Relaxed structures: CuS

One point defect at a time was put into CuS: S vacancy (4-fold site); S vacancy (5-fold site); Cu-on-S antisite (5-fold site). The perfect cell has 36 atoms. Its lattice was held, and the atoms relaxed.

A neutral S vacancy (4-fold site) in CuS (P63/mmc), 36-atom cell, relaxed in PBEsol (GPAW):
{"group": "P31m", "cell": {"a": 6.504, "c": 16.225}, "sites": [["Cu", "3c", 0, 0.2874, 0.4034], ["Cu", "3c", 0, 0.3278, 0.7211], ["Cu", "3c", 0, 0.3326, 0.1123], ["Cu", "3c", 0, 0.6674, 0.8914], ["Cu", "3c", 0, 0.6721, 0.2826], ["Cu", "3c", 0, 0.7128, 0.6003], ["S", "1a", 0, 0, 0.0674], ["S", "1a", 0, 0, 0.5018], ["S", "1a", 0, 0, 0.9363], ["S", "2b", "1/3", "2/3", 0.0675], ["S", "2b", "1/3", "2/3", 0.4376], ["S", "2b", "1/3", "2/3", 0.5661], ["S", "2b", "1/3", "2/3", 0.9362], ["S", "3c", 0, 0.3369, 0.2563], ["S", "3c", 0, 0.663, 0.7474]]}

A neutral S vacancy (5-fold site) in CuS (P63/mmc), 36-atom cell, relaxed in PBEsol (GPAW):
{"group": "P-62m", "cell": {"a": 6.504, "c": 16.225}, "sites": [["Cu", "1a", 0, 0, 0], ["Cu", "2c", "1/3", "2/3", 0], ["Cu", "2e", 0, 0, 0.3732], ["Cu", "3g", 0, 0.7547, 0.5], ["Cu", "4h", "1/3", "2/3", 0.3617], ["Cu", "6i", 0, 0.6634, 0.145], ["S", "2d", "1/3", "2/3", 0.5], ["S", "3f", 0, 0.6667, 0], ["S", "6i", 0, 0.3303, 0.1891], ["S", "6i", 0, 0.3306, 0.32]]}

A neutral Cu-on-S antisite (5-fold site) in CuS (P63/mmc), 36-atom cell, relaxed in PBEsol (GPAW):
{"group": "P-62m", "cell": {"a": 6.504, "c": 16.225}, "sites": [["Cu", "1a", 0, 0, 0], ["Cu", "1b", 0, 0, 0.5], ["Cu", "2c", "1/3", "2/3", 0], ["Cu", "2e", 0, 0, 0.3509], ["Cu", "3g", 0, 0.6518, 0.5], ["Cu", "4h", "1/3", "2/3", 0.3579], ["Cu", "6i", 0, 0.6658, 0.1429], ["S", "2d", "1/3", "2/3", 0.5], ["S", "3f", 0, 0.6667, 0], ["S", "6i", 0, 0.3329, 0.1856], ["S", "6i", 0, 0.3349, 0.3161]]}
